Triclinic YVS4 from first principles

The starting structure is a calculated one from the Open Quantum Materials Database.

Structure relaxed by HSE06+D3 in the program VASP. Relaxed separately: r2SCAN+D3(BJ) (our DFT code), r2SCAN+D3(BJ)-ATM+SOC (our DFT code) and LDA+U (VASP; U = 3.25 eV on V d).

Computing times, on virtual CPUs of a shared AMD EPYC server
Method | k-points | One run
HSE06+D3 (VASP) | 2×2×2 | not given
r2SCAN+D3(BJ) (our DFT code) | 4×4×4 | 66 s on 1 CPU
LDA+U (VASP) | 4×4×4 | not given
r2SCAN+D3(BJ)-ATM+SOC (our DFT code) | 4×4×4 | 71 s on 2 CPUs
DD-RSH-CAM (VASP) | 2×2×2 | not given
One run is the wall time to compute the 12-atom cell from scratch, at fixed geometry with those k-points, plus any analysis of its bands, orbitals and charges, which differs between methods. One run of DD-RSH-CAM (VASP) leaves out the run for its permittivity. Semilocal runs correct the energies, forces and stresses of HSE06+D3 (VASP) for a coarse k-mesh, and a single run's time leaves them out.

The formation energy's elemental references include the S8 molecule. HSE06+D3 (VASP): In tests on layered crystals, this functional mostly had a layer's own lattice within 1%, but put the layers 2 to 3% too far apart. The HSE06+D3 k-mesh is coarse, which can put its gap about 0.1 eV off.

The crystal is triclinic (P-1). Its primitive cell in fractional coordinates:
a, b, c = 6.511, 6.72, 6.965 Å; α, β, γ = 86.99°, 90.3°, 80.9°
S 0.0774 0.0281 0.7419
S 0.9226 0.9719 0.2581
S 0.1152 0.5247 0.7864
S 0.8848 0.4753 0.2136
S 0.4028 0.7869 0.0953
S 0.5972 0.2131 0.9047
S 0.4442 0.2586 0.371
S 0.5558 0.7414 0.629
V 0.2988 0.7628 0.8086
V 0.7012 0.2372 0.1914
Y 0.2043 0.2016 0.0644
Y 0.7957 0.7984 0.9356

Y has 7 S at 2.72 to 2.88 Å; V has 4 S at 2.09 to 2.15 Å.

Property | HSE06+D3 | r2SCAN+D3(BJ) | r2SCAN+D3(BJ)-ATM+SOC | LDA+U
Band gap (eV) | 2.34 | 1.50 | 1.51 | n/a
Formation energy (eV/atom) | n/a | −1.527 | −1.530 | n/a
Volume per atom (Å³) | 25.04 | 24.31 | 24.56 | 22.77
Highest TO phonon at Γ (cm⁻¹) | 550 | 537 | n/a | n/a

In HSE06+D3 the gap is indirect; the conduction edge is mainly V d. The hybrid DD-RSH-CAM in the program VASP disagrees on the band gap, giving 3.05 eV.

At 0 K, HSE06+D3 finds no imaginary vibration at the zone centre.